Relaxed structures: GeSi2

In GeSi2, one Ge atom in 12 (next to 2 Ge and 2 Si) was replaced by Ga, As or In. All runs used one cell of 36 atoms, in which the atoms and the lattice relaxed.

GeSi2 (Fmmm), relaxed in r2SCAN:
{"group": "Fmmm", "cell": {"a": 3.893, "b": 9.467, "c": 28.812}, "sites": [["Ge", "8i", 0, 0, 0.225], ["Ge", "8i", 0, 0, 0.4402], ["Si", "8h", 0, 0.1805, 0.5], ["Si", "8i", 0, 0, 0.1076], ["Si", "16m", 0, 0.1802, 0.1651]]}

GeSi2 (Fmmm), relaxed in r2SCAN+rVV10:
{"group": "Fmmm", "cell": {"a": 3.886, "b": 9.443, "c": 28.741}, "sites": [["Ge", "8i", 0, 0, 0.2251], ["Ge", "8i", 0, 0, 0.4401], ["Si", "8h", 0, 0.1806, 0.5], ["Si", "8i", 0, 0, 0.1076], ["Si", "16m", 0, 0.1802, 0.1651]]}

GeSi2 (Fmmm), relaxed in HSE06:
{"group": "Fmmm", "cell": {"a": 3.893, "b": 9.466, "c": 28.856}, "sites": [["Ge", "8i", 0, 0, 0.0598], ["Ge", "8i", 0, 0, 0.275], ["Si", "8h", 0, 0.1805, 0], ["Si", "8i", 0, 0, 0.3923], ["Si", "16m", 0, 0.1801, 0.335]]}

Ga substituting for Ge (next to 2 Ge and 2 Si) in GeSi2 (Fmmm), 1 in 12, relaxed in r2SCAN:
{"group": "Fmm2", "cell": {"a": 9.413, "b": 11.655, "c": 29.042}, "sites": [["Ga", "4a", 0, 0, 0.8916], ["Ge", "4a", 0, 0, 0.1074], ["Ge", "4a", 0, 0, 0.2269], ["Ge", "4a", 0, 0, 0.4415], ["Ge", "8c", 0, 0.1652, 0.9421], ["Ge", "8c", 0, 0.166, 0.7262], ["Ge", "8c", 0, 0.1663, 0.6067], ["Ge", "8c", 0, 0.1678, 0.3916], ["Si", "4a", 0, 0, 0.5589], ["Si", "4a", 0, 0, 0.774], ["Si", "8c", 0, 0.166, 0.0598], ["Si", "8c", 0, 0.168, 0.2737], ["Si", "8d", 0.1799, 0, 0.8316], ["Si", "8d", 0.1801, 0, 0.167], ["Si", "8d", 0.1802, 0, 0.5016], ["Si", "16e", 0.1787, 0.1673, 0.0021], ["Si", "16e", 0.1794, 0.1665, 0.3312], ["Si", "16e", 0.1803, 0.1666, 0.6665]]}

Ga substituting for Ge (next to 2 Ge and 2 Si) in GeSi2 (Fmmm), 1 in 12, relaxed in PBEsol:
{"group": "Fmm2", "cell": {"a": 9.395, "b": 11.634, "c": 29.043}, "sites": [["Ga", "4a", 0, 0, 0.8915], ["Ge", "4a", 0, 0, 0.1075], ["Ge", "4a", 0, 0, 0.227], ["Ge", "4a", 0, 0, 0.4415], ["Ge", "8c", 0, 0.1649, 0.9422], ["Ge", "8c", 0, 0.1659, 0.7261], ["Ge", "8c", 0, 0.1662, 0.6067], ["Ge", "8c", 0, 0.168, 0.3915], ["Si", "4a", 0, 0, 0.5588], ["Si", "4a", 0, 0, 0.774], ["Si", "8c", 0, 0.166, 0.0598], ["Si", "8c", 0, 0.1681, 0.2737], ["Si", "8d", 0.1796, 0, 0.8316], ["Si", "8d", 0.18, 0, 0.167], ["Si", "8d", 0.1802, 0, 0.5016], ["Si", "16e", 0.1786, 0.1673, 0.0022], ["Si", "16e", 0.1794, 0.1664, 0.3311], ["Si", "16e", 0.1803, 0.1666, 0.6665]]}

Ga substituting for Ge (next to 2 Ge and 2 Si) in GeSi2 (Fmmm), 1 in 12, relaxed in r2SCAN+rVV10:
{"group": "Fmm2", "cell": {"a": 9.387, "b": 11.638, "c": 28.964}, "sites": [["Ga", "4a", 0, 0, 0.8917], ["Ge", "4a", 0, 0, 0.1074], ["Ge", "4a", 0, 0, 0.227], ["Ge", "4a", 0, 0, 0.4414], ["Ge", "8c", 0, 0.1652, 0.942], ["Ge", "8c", 0, 0.1659, 0.7262], ["Ge", "8c", 0, 0.1663, 0.6067], ["Ge", "8c", 0, 0.1678, 0.3917], ["Si", "4a", 0, 0, 0.5589], ["Si", "4a", 0, 0, 0.774], ["Si", "8c", 0, 0.166, 0.0598], ["Si", "8c", 0, 0.168, 0.2737], ["Si", "8d", 0.18, 0, 0.8317], ["Si", "8d", 0.1802, 0, 0.167], ["Si", "8d", 0.1803, 0, 0.5015], ["Si", "16e", 0.1788, 0.1673, 0.0021], ["Si", "16e", 0.1795, 0.1665, 0.3312], ["Si", "16e", 0.1804, 0.1666, 0.6665]]}

Ga substituting for Ge (next to 2 Ge and 2 Si) in GeSi2 (Fmmm), 1 in 12, relaxed in HSE06:
{"group": "Fmm2", "cell": {"a": 9.383, "b": 11.683, "c": 29.117}, "sites": [["Ga", "4a", 0, 0, 0.892], ["Ge", "4a", 0, 0, 0.1073], ["Ge", "4a", 0, 0, 0.227], ["Ge", "4a", 0, 0, 0.4415], ["Ge", "8c", 0, 0.1657, 0.942], ["Ge", "8c", 0, 0.1661, 0.7262], ["Ge", "8c", 0, 0.1662, 0.6066], ["Ge", "8c", 0, 0.1675, 0.3918], ["Si", "4a", 0, 0, 0.5588], ["Si", "4a", 0, 0, 0.7738], ["Si", "8c", 0, 0.166, 0.0597], ["Si", "8c", 0, 0.168, 0.2738], ["Si", "8d", 0.1797, 0, 0.8314], ["Si", "8d", 0.18, 0, 0.167], ["Si", "8d", 0.1805, 0, 0.5015], ["Si", "16e", 0.1786, 0.1674, 0.0021], ["Si", "16e", 0.1794, 0.1664, 0.3313], ["Si", "16e", 0.1803, 0.1666, 0.6664]]}

As substituting for Ge (next to 2 Ge and 2 Si) in GeSi2 (Fmmm), 1 in 12, relaxed in r2SCAN:
{"group": "Fmm2", "cell": {"a": 9.473, "b": 11.686, "c": 28.83}, "sites": [["As", "4a", 0, 0, 0.8908], ["Ge", "4a", 0, 0, 0.1071], ["Ge", "4a", 0, 0, 0.2264], ["Ge", "4a", 0, 0, 0.4422], ["Ge", "8c", 0, 0.1658, 0.3914], ["Ge", "8c", 0, 0.1669, 0.6069], ["Ge", "8c", 0, 0.1678, 0.7263], ["Ge", "8c", 0, 0.1695, 0.9426], ["Si", "4a", 0, 0, 0.5593], ["Si", "4a", 0, 0, 0.7733], ["Si", "8c", 0, 0.1659, 0.2745], ["Si", "8c", 0, 0.1665, 0.059], ["Si", "8d", 0.1798, 0, 0.5021], ["Si", "8d", 0.1802, 0, 0.8299], ["Si", "8d", 0.181, 0, 0.1668], ["Si", "16e", 0.1806, 0.1668, 0.3318], ["Si", "16e", 0.1807, 0.1668, 0.6666], ["Si", "16e", 0.1809, 0.1663, 0.0022]]}

As substituting for Ge (next to 2 Ge and 2 Si) in GeSi2 (Fmmm), 1 in 12, relaxed in PBEsol:
{"group": "Fmm2", "cell": {"a": 9.461, "b": 11.672, "c": 28.806}, "sites": [["As", "4a", 0, 0, 0.8907], ["Ge", "4a", 0, 0, 0.107], ["Ge", "4a", 0, 0, 0.2263], ["Ge", "4a", 0, 0, 0.4423], ["Ge", "8c", 0, 0.1657, 0.3913], ["Ge", "8c", 0, 0.1669, 0.6069], ["Ge", "8c", 0, 0.168, 0.7263], ["Ge", "8c", 0, 0.1694, 0.9426], ["Si", "4a", 0, 0, 0.5594], ["Si", "4a", 0, 0, 0.7733], ["Si", "8c", 0, 0.1657, 0.2746], ["Si", "8c", 0, 0.1666, 0.0589], ["Si", "8d", 0.1797, 0, 0.5022], ["Si", "8d", 0.1801, 0, 0.8299], ["Si", "8d", 0.1811, 0, 0.1667], ["Si", "16e", 0.1806, 0.1668, 0.3317], ["Si", "16e", 0.1807, 0.1668, 0.6666], ["Si", "16e", 0.181, 0.1662, 0.0023]]}

As substituting for Ge (next to 2 Ge and 2 Si) in GeSi2 (Fmmm), 1 in 12, relaxed in r2SCAN+rVV10:
{"group": "Fmm2", "cell": {"a": 9.449, "b": 11.668, "c": 28.753}, "sites": [["As", "4a", 0, 0, 0.8909], ["Ge", "4a", 0, 0, 0.107], ["Ge", "4a", 0, 0, 0.2264], ["Ge", "4a", 0, 0, 0.4421], ["Ge", "8c", 0, 0.1658, 0.3914], ["Ge", "8c", 0, 0.1669, 0.6068], ["Ge", "8c", 0, 0.1679, 0.7263], ["Ge", "8c", 0, 0.1694, 0.9425], ["Si", "4a", 0, 0, 0.5594], ["Si", "4a", 0, 0, 0.7733], ["Si", "8c", 0, 0.1659, 0.2745], ["Si", "8c", 0, 0.1665, 0.059], ["Si", "8d", 0.1799, 0, 0.502], ["Si", "8d", 0.1802, 0, 0.83], ["Si", "8d", 0.1811, 0, 0.1668], ["Si", "16e", 0.1807, 0.1668, 0.3318], ["Si", "16e", 0.1808, 0.1668, 0.6666], ["Si", "16e", 0.181, 0.1662, 0.0021]]}

As substituting for Ge (next to 2 Ge and 2 Si) in GeSi2 (Fmmm), 1 in 12, relaxed in HSE06:
{"group": "Fmm2", "cell": {"a": 9.489, "b": 11.66, "c": 28.87}, "sites": [["As", "4a", 0, 0, 0.8907], ["Ge", "4a", 0, 0, 0.1069], ["Ge", "4a", 0, 0, 0.2261], ["Ge", "4a", 0, 0, 0.4424], ["Ge", "8c", 0, 0.1658, 0.3911], ["Ge", "8c", 0, 0.1669, 0.6071], ["Ge", "8c", 0, 0.1677, 0.7263], ["Ge", "8c", 0, 0.1692, 0.9426], ["Si", "4a", 0, 0, 0.5594], ["Si", "4a", 0, 0, 0.7736], ["Si", "8c", 0, 0.1657, 0.2746], ["Si", "8c", 0, 0.1668, 0.0588], ["Si", "8d", 0.1792, 0, 0.5023], ["Si", "8d", 0.18, 0, 0.8301], ["Si", "8d", 0.181, 0, 0.1666], ["Si", "16e", 0.1803, 0.1668, 0.3316], ["Si", "16e", 0.1808, 0.1668, 0.6667], ["Si", "16e", 0.1809, 0.1661, 0.0022]]}

In substituting for Ge (next to 2 Ge and 2 Si) in GeSi2 (Fmmm), 1 in 12, relaxed in r2SCAN:
{"group": "Fmm2", "cell": {"a": 9.449, "b": 11.694, "c": 29.186}, "sites": [["Ge", "4a", 0, 0, 0.1088], ["Ge", "4a", 0, 0, 0.2272], ["Ge", "4a", 0, 0, 0.4414], ["Ge", "8c", 0, 0.1655, 0.6066], ["Ge", "8c", 0, 0.1661, 0.391], ["Ge", "8c", 0, 0.1661, 0.725], ["Ge", "8c", 0, 0.1757, 0.9455], ["In", "4a", 0, 0, 0.8928], ["Si", "4a", 0, 0, 0.5584], ["Si", "4a", 0, 0, 0.7724], ["Si", "8c", 0, 0.1648, 0.0611], ["Si", "8c", 0, 0.1698, 0.2729], ["Si", "8d", 0.1803, 0, 0.1675], ["Si", "8d", 0.1807, 0, 0.5015], ["Si", "8d", 0.1859, 0, 0.8275], ["Si", "16e", 0.1781, 0.1674, 0.3302], ["Si", "16e", 0.1791, 0.1679, 0.0042], ["Si", "16e", 0.1807, 0.1665, 0.666]]}

In substituting for Ge (next to 2 Ge and 2 Si) in GeSi2 (Fmmm), 1 in 12, relaxed in PBEsol:
{"group": "Fmm2", "cell": {"a": 9.431, "b": 11.675, "c": 29.169}, "sites": [["Ge", "4a", 0, 0, 0.1089], ["Ge", "4a", 0, 0, 0.2274], ["Ge", "4a", 0, 0, 0.4413], ["Ge", "8c", 0, 0.1653, 0.6065], ["Ge", "8c", 0, 0.1661, 0.7249], ["Ge", "8c", 0, 0.1662, 0.3909], ["Ge", "8c", 0, 0.1756, 0.9455], ["In", "4a", 0, 0, 0.8928], ["Si", "4a", 0, 0, 0.5583], ["Si", "4a", 0, 0, 0.7724], ["Si", "8c", 0, 0.1646, 0.0612], ["Si", "8c", 0, 0.1699, 0.273], ["Si", "8d", 0.1803, 0, 0.1677], ["Si", "8d", 0.1807, 0, 0.5014], ["Si", "8d", 0.1854, 0, 0.8276], ["Si", "16e", 0.1782, 0.1674, 0.3301], ["Si", "16e", 0.1792, 0.1678, 0.0043], ["Si", "16e", 0.1807, 0.1665, 0.6659]]}

In substituting for Ge (next to 2 Ge and 2 Si) in GeSi2 (Fmmm), 1 in 12, relaxed in r2SCAN+rVV10:
{"group": "Fmm2", "cell": {"a": 9.421, "b": 11.673, "c": 29.116}, "sites": [["Ge", "4a", 0, 0, 0.1088], ["Ge", "4a", 0, 0, 0.2273], ["Ge", "4a", 0, 0, 0.4413], ["Ge", "8c", 0, 0.1654, 0.6065], ["Ge", "8c", 0, 0.1661, 0.391], ["Ge", "8c", 0, 0.1661, 0.725], ["Ge", "8c", 0, 0.1759, 0.9454], ["In", "4a", 0, 0, 0.8929], ["Si", "4a", 0, 0, 0.5584], ["Si", "4a", 0, 0, 0.7723], ["Si", "8c", 0, 0.1647, 0.0612], ["Si", "8c", 0, 0.1698, 0.2729], ["Si", "8d", 0.1804, 0, 0.1676], ["Si", "8d", 0.1807, 0, 0.5014], ["Si", "8d", 0.186, 0, 0.8276], ["Si", "16e", 0.1782, 0.1674, 0.3302], ["Si", "16e", 0.1792, 0.1678, 0.0042], ["Si", "16e", 0.1808, 0.1665, 0.666]]}

In substituting for Ge (next to 2 Ge and 2 Si) in GeSi2 (Fmmm), 1 in 12, relaxed in HSE06:
{"group": "Fmm2", "cell": {"a": 9.456, "b": 11.679, "c": 29.268}, "sites": [["Ge", "4a", 0, 0, 0.1089], ["Ge", "4a", 0, 0, 0.2271], ["Ge", "4a", 0, 0, 0.4417], ["Ge", "8c", 0, 0.1654, 0.6067], ["Ge", "8c", 0, 0.1661, 0.7249], ["Ge", "8c", 0, 0.1663, 0.3905], ["Ge", "8c", 0, 0.176, 0.9459], ["In", "4a", 0, 0, 0.8925], ["Si", "4a", 0, 0, 0.5584], ["Si", "4a", 0, 0, 0.7724], ["Si", "8c", 0, 0.1647, 0.0611], ["Si", "8c", 0, 0.1697, 0.2729], ["Si", "8d", 0.1801, 0, 0.1675], ["Si", "8d", 0.1804, 0, 0.5016], ["Si", "8d", 0.1854, 0, 0.8275], ["Si", "16e", 0.178, 0.1674, 0.33], ["Si", "16e", 0.1789, 0.1678, 0.0044], ["Si", "16e", 0.1805, 0.1665, 0.666]]}
